Relaxed structures: MgTi4InN2

In MgTi4InN2, every Ti atom was replaced by V or Hf. Each began in the structure of MgTi4InN2, and the atoms and the lattice relaxed within its symmetry.

MgTi4InN2 (P-6m2), relaxed in rVV10 (Quantum ESPRESSO):
{"group": "P-6m2", "cell": {"a": 3.098, "c": 14.233}, "sites": [["In", "1d", "1/3", "2/3", 0.5], ["Mg", "1a", 0, 0, 0], ["N", "2i", "2/3", "1/3", 0.2524], ["Ti", "2g", 0, 0, 0.3308], ["Ti", "2h", "1/3", "2/3", 0.1752]]}

MgTi4InN2 (P-6m2), relaxed in MS-B86bl (VASP):
{"group": "P-6m2", "cell": {"a": 3.081, "c": 14.245}, "sites": [["In", "1d", "1/3", "2/3", 0.5], ["Mg", "1a", 0, 0, 0], ["N", "2i", "2/3", "1/3", 0.2539], ["Ti", "2g", 0, 0, 0.3326], ["Ti", "2h", "1/3", "2/3", 0.1767]]}

MgTi4InN2 (P-6m2), relaxed in r2SCAN+SOC (our DFT code):
{"group": "P-6m2", "cell": {"a": 3.071, "c": 14.192}, "sites": [["In", "1d", "1/3", "2/3", 0.5], ["Mg", "1a", 0, 0, 0], ["N", "2i", "2/3", "1/3", 0.2537], ["Ti", "2g", 0, 0, 0.3314], ["Ti", "2h", "1/3", "2/3", 0.1773]]}

MgV4InN2 (P-6m2), relaxed in PBEsol (our DFT code):
{"group": "P-6m2", "cell": {"a": 2.947, "c": 13.516}, "sites": [["In", "1d", "1/3", "2/3", 0.5], ["Mg", "1a", 0, 0, 0], ["N", "2i", "2/3", "1/3", 0.2518], ["V", "2g", 0, 0, 0.3286], ["V", "2h", "1/3", "2/3", 0.1775]]}

MgV4InN2 (P-6m2), relaxed in MS-B86bl (VASP):
{"group": "P-6m2", "cell": {"a": 2.976, "c": 13.635}, "sites": [["In", "1d", "1/3", "2/3", 0.5], ["Mg", "1a", 0, 0, 0], ["N", "2i", "2/3", "1/3", 0.2521], ["V", "2g", 0, 0, 0.3293], ["V", "2h", "1/3", "2/3", 0.1775]]}

MgV4InN2 (P-6m2), relaxed in r2SCAN+SOC (our DFT code):
{"group": "P-6m2", "cell": {"a": 2.958, "c": 13.629}, "sites": [["In", "1d", "1/3", "2/3", 0.5], ["Mg", "1a", 0, 0, 0], ["N", "2i", "2/3", "1/3", 0.2516], ["V", "2g", 0, 0, 0.3288], ["V", "2h", "1/3", "2/3", 0.177]]}

MgHf4InN2 (P-6m2), relaxed in rVV10 (Quantum ESPRESSO):
{"group": "P-6m2", "cell": {"a": 3.261, "c": 15.089}, "sites": [["Hf", "2g", 0, 0, 0.3361], ["Hf", "2h", "1/3", "2/3", 0.1692], ["In", "1d", "1/3", "2/3", 0.5], ["Mg", "1a", 0, 0, 0], ["N", "2i", "2/3", "1/3", 0.2526]]}

MgHf4InN2 (P-6m2), relaxed in MS-B86bl (VASP):
{"group": "P-6m2", "cell": {"a": 3.229, "c": 15.006}, "sites": [["Hf", "2g", 0, 0, 0.3365], ["Hf", "2h", "1/3", "2/3", 0.1724], ["In", "1d", "1/3", "2/3", 0.5], ["Mg", "1a", 0, 0, 0], ["N", "2i", "2/3", "1/3", 0.2542]]}

MgHf4InN2 (P-6m2), relaxed in r2SCAN+SOC (our DFT code):
{"group": "P-6m2", "cell": {"a": 3.231, "c": 14.996}, "sites": [["Hf", "2g", 0, 0, 0.3366], ["Hf", "2h", "1/3", "2/3", 0.1715], ["In", "1d", "1/3", "2/3", 0.5], ["Mg", "1a", 0, 0, 0], ["N", "2i", "2/3", "1/3", 0.2539]]}

MgHf4InN2 (P-6m2), held on the lattice of MgTi4InN2, relaxed in r2SCAN (our DFT code):
{"group": "P-6m2", "cell": {"a": 3.072, "c": 14.189}, "sites": [["Hf", "2g", 0, 0, 0.3373], ["Hf", "2h", "1/3", "2/3", 0.1632], ["In", "1d", "1/3", "2/3", 0.5], ["Mg", "1a", 0, 0, 0], ["N", "2i", "2/3", "1/3", 0.2505]]}

MgHf4InN2 (P-6m2), held on the lattice of MgTi4InN2, relaxed in PBEsol (our DFT code):
{"group": "P-6m2", "cell": {"a": 3.057, "c": 14.065}, "sites": [["Hf", "2g", 0, 0, 0.3372], ["Hf", "2h", "1/3", "2/3", 0.1633], ["In", "1d", "1/3", "2/3", 0.5], ["Mg", "1a", 0, 0, 0], ["N", "2i", "2/3", "1/3", 0.2504]]}

MgHf4InN2 (P-6m2), held on the lattice of MgTi4InN2, relaxed in MS-B86bl (VASP):
{"group": "P-6m2", "cell": {"a": 3.081, "c": 14.242}, "sites": [["Hf", "2g", 0, 0, 0.3373], ["Hf", "2h", "1/3", "2/3", 0.1647], ["In", "1d", "1/3", "2/3", 0.5], ["Mg", "1a", 0, 0, 0], ["N", "2i", "2/3", "1/3", 0.2511]]}

MgHf4InN2 (P-6m2), held on the lattice of MgTi4InN2, relaxed in r2SCAN+SOC (our DFT code):
{"group": "P-6m2", "cell": {"a": 3.071, "c": 14.192}, "sites": [["Hf", "2g", 0, 0, 0.3373], ["Hf", "2h", "1/3", "2/3", 0.1633], ["In", "1d", "1/3", "2/3", 0.5], ["Mg", "1a", 0, 0, 0], ["N", "2i", "2/3", "1/3", 0.2505]]}
